Relaxed structures: CaNSe3

In CaNSe3, every Se atom was replaced by S or Te. Each began in the structure of CaNSe3, and the atoms and the lattice relaxed within its symmetry.

CaNS3 (R-3), held on the lattice of CaNSe3, relaxed in PBE+D3(BJ):
{"group": "R-3", "cell": {"a": 6.282, "c": 19.279}, "sites": [["Ca", "6c", 0, 0, 0.2099], ["N", "6c", 0, 0, 0.4343], ["S", "18f", 0.0257, 0.4543, 0.2461]]}
